Orthorhombic Ba3SrSn2O8 from first principles

This crystal was derived from Sr2ZrO4 (I4/mmm) by replacing 75% of the Sr by Ba in an ordered pattern, then replacing Zr by Sn.

Structure relaxed by r2SCAN in the program VASP. Also run on that structure: PBE (GPAW). Relaxed separately: PBEsol (VASP) and the machine-learned potential MACE-MPA-0.

Computing times, on virtual CPUs of a shared server
Method | k-points | One run
r2SCAN (VASP) | 4×4×4 | not given
r2SCAN (GPAW) | 4×4×4 | 8.5 min on 8 CPUs
PBEsol (VASP) | 4×4×4 | not given
PBE (GPAW) | 4×4×4 | 5.3 min on 4 CPUs
rSCAN (GPAW) | 4×4×4 | 11 min on 8 CPUs
MACE-MPA-0 | n/a | under 1 s on 1 CPU
One run is the wall time to compute the 14-atom cell from scratch, at fixed geometry with those k-points, plus any analysis of its bands, orbitals and charges, which differs between methods.

The crystal is orthorhombic (Amm2). Its primitive cell in extended XYZ format, in Å:
14
Lattice="0 5.8527 0 0 0 -5.8522 -6.5798 0 2.9261" pbc="T T T"
O -2.057 2.926 -2.926
O -2.073 0 0
O -4.535 0 -2.926
O -4.464 2.926 0
O -0.031 1.484 -4.406
O -0.031 4.369 -1.446
O -0.031 1.484 -1.446
O -0.031 4.369 -4.406
Ba -4.628 2.926 -2.926
Ba -4.639 0 0
Ba -1.942 0 -2.926
Sr -1.855 2.926 0
Sn -0.014 0 0
Sn -6.568 2.926 0

Sn has 6 O at 2.06 to 2.10 Å.

Property | r2SCAN | PBEsol | MACE-MPA-0 | PBE
Band gap (eV) | 3.44 | 2.79 | n/a | 2.81
Formation energy (eV/atom) | −2.649 | −2.490 | −2.478 | n/a
Volume per atom (Å³) | 16.10 | 15.87 | 16.62 | n/a
Harmonic-mean electron mass (m_e) | 0.389 | 0.376 | n/a | 0.377

In r2SCAN the gap is direct; the valence edge is mainly O p; the conduction edge is mainly Sn s and O s.

At 0 K, MACE-MPA-0 finds it unstable, with imaginary vibration at the zone centre (down to 51i cm⁻¹).